Computed properties of Rb2HgZnF6 (Fm-3m)

Rb2HgZnF6 was derived from Rb2CdZnF6 (Fm-3m) by replacing Cd by Hg.

Method
Structure relaxed by r2SCAN in the program VASP. Also run on that structure: the hybrid HSE06 (VASP). Relaxed separately: PBEsol (VASP) and the machine-learned potential PET-MAD-S 1.6.

Computing times, on virtual CPUs of a shared Intel Xeon server
Method | k-points | One run
r2SCAN (VASP) | 5×5×5 | 5.7 min on 1 CPU
PBEsol (VASP) | 5×5×5 | 2.1 min on 1 CPU
SCAN (VASP) | 5×5×5 | 5.8 min on 1 CPU
HSE06 (VASP) | 3×3×3 | 8.6 min on 2 CPUs
DD-RSH-CAM (VASP) | 3×3×3 | 11 min on 2 CPUs
HSE06+BSE (VASP) | 4×4×4 | 3.2 min on 16 CPUs
PET-MAD-S 1.6 | n/a | under 1 s on 1 CPU
One run is the wall time to compute the 10-atom cell from scratch, at fixed geometry with those k-points, plus any analysis of its bands, orbitals and charges, which differs between methods. One run of DD-RSH-CAM (VASP) leaves out the run for its permittivity. The time of a method with +BSE in its name includes its semilocal bands and screening, but not the run whose gap it borrows.

Spin-orbit coupling is left out of the properties listed below, though the crystal holds Hg.

Structure
Cubic, Fm-3m (No. 225), with a = 8.641 Å
F 24e (0, 0, 0.266)
Zn 4b (0, 0, 1/2)
Rb 8c (1/4, 1/4, 1/4)
Hg 4a (0, 0, 0)

Zn has 6 F at 2.02 Å; Hg has 6 F at 2.30 Å.

Stability
At 0 K, PBEsol finds no imaginary vibration at the zone centre.

Properties
Property | Method and value
Band gap (eV) | r2SCAN gives 2.23, HSE06 gives 3.68, PBEsol gives 1.54
Formation energy (eV/atom) | r2SCAN gives −2.509, PBEsol gives −2.265, PET-MAD-S 1.6 gives −2.531
Volume per atom (Å³) | r2SCAN gives 16.13, PBEsol gives 16.08, PET-MAD-S 1.6 gives 16.02
Mean static permittivity | PBEsol gives 11.9
Bulk modulus (GPa) | PBEsol gives 68, PET-MAD-S 1.6 gives 69
Harmonic-mean electron mass (m_e) | r2SCAN gives 0.460, PBEsol gives 0.410
Long-wavelength refractive index | PBEsol gives 1.68
Shear modulus (GPa) | PBEsol gives 23, PET-MAD-S 1.6 gives 24
Debye temperature from elasticity (K) | PBEsol gives 265, PET-MAD-S 1.6 gives 270

In r2SCAN the gap is direct; the valence edge is mainly F p, Zn d and Hg d. The hybrid DD-RSH-CAM in the program VASP disagrees on the band gap, giving 6.87 eV. BEEF-vdW in the program VASP disagrees on the volume per atom, giving 17.56 Å³. Excitons were added by the Bethe-Salpeter equation (HSE06+BSE, in VASP), on r2SCAN bands moved rigidly to the gap of HSE06. The equation's k-mesh and limited bands can put its refractive index 5% off, or 10% near the absorption edge. HSE06's gap is often 1 to 3 eV too narrow in a wide-gap crystal, and about 1 eV in a thin film, which puts the excitons too low by as much, and an index up to 15% too high. In HSE06+BSE, the mean refractive index at 589 nm is 1.67.